Relaxed structures: ScTaCO

In ScTaCO, every C atom was replaced by B, N or Ge. Each began in the structure of ScTaCO, and the atoms and the lattice relaxed within its symmetry.

ScTaNO (P-6m2), held on the lattice of ScTaCO, relaxed in PBEsol (VASP):
{"group": "P-6m2", "cell": {"a": 3.117, "c": 10.757}, "sites": [["N", "2i", "2/3", "1/3", 0.1227], ["O", "2h", "1/3", "2/3", 0.3727], ["Sc", "2g", 0, 0, 0.2418], ["Ta", "1c", "1/3", "2/3", 0], ["Ta", "1f", "2/3", "1/3", 0.5]]}
